Relaxed structures: Sc2ZnAl3

In Sc2ZnAl3, every Zn atom was replaced by Ga or Au. Each began in the structure of Sc2ZnAl3, and the atoms and the lattice relaxed within its symmetry.

Sc2ZnAl3 (Pmm2), relaxed in GAM (VASP):
{"group": "Pmm2", "cell": {"a": 3.065, "b": 4.452, "c": 7.7}, "sites": [["Al", "1c", 0.5, 0, 0.3342], ["Al", "1d", 0.5, 0.5, 0.1649], ["Al", "1d", 0.5, 0.5, 0.83], ["Sc", "1a", 0, 0, 0.0025], ["Sc", "1b", 0, 0.5, 0.4947], ["Zn", "1c", 0.5, 0, 0.6664]]}

Sc2GaAl3 (Pmm2), relaxed in PBEsol (our DFT code):
{"group": "Pmm2", "cell": {"a": 3.15, "b": 4.402, "c": 7.64}, "sites": [["Al", "1c", 0.5, 0, 0.3342], ["Al", "1d", 0.5, 0.5, 0.1657], ["Al", "1d", 0.5, 0.5, 0.8302], ["Ga", "1c", 0.5, 0, 0.665], ["Sc", "1a", 0, 0, 0.9973], ["Sc", "1b", 0, 0.5, 0.5001]]}

Sc2GaAl3 (Pmm2), relaxed in GAM (VASP):
{"group": "Pmm2", "cell": {"a": 3.053, "b": 4.438, "c": 7.705}, "sites": [["Al", "1c", 0.5, 0, 0.3319], ["Al", "1d", 0.5, 0.5, 0.1657], ["Al", "1d", 0.5, 0.5, 0.8325], ["Ga", "1c", 0.5, 0, 0.6649], ["Sc", "1a", 0, 0, 0.9997], ["Sc", "1b", 0, 0.5, 0.4979]]}

Sc2AuAl3 (Pmm2), relaxed in PBEsol (our DFT code):
{"group": "Pmm2", "cell": {"a": 3.186, "b": 4.438, "c": 7.661}, "sites": [["Al", "1c", 0.5, 0, 0.3344], ["Al", "1d", 0.5, 0.5, 0.1647], ["Al", "1d", 0.5, 0.5, 0.8296], ["Au", "1c", 0.5, 0, 0.6663], ["Sc", "1a", 0, 0, 0.0007], ["Sc", "1b", 0, 0.5, 0.4968]]}

Sc2AuAl3 (Pmm2), relaxed in GAM (VASP):
{"group": "Pmm2", "cell": {"a": 3.079, "b": 4.51, "c": 7.791}, "sites": [["Al", "1c", 0.5, 0, 0.3304], ["Al", "1d", 0.5, 0.5, 0.1652], ["Al", "1d", 0.5, 0.5, 0.8341], ["Au", "1c", 0.5, 0, 0.666], ["Sc", "1a", 0, 0, 0.006], ["Sc", "1b", 0, 0.5, 0.4908]]}
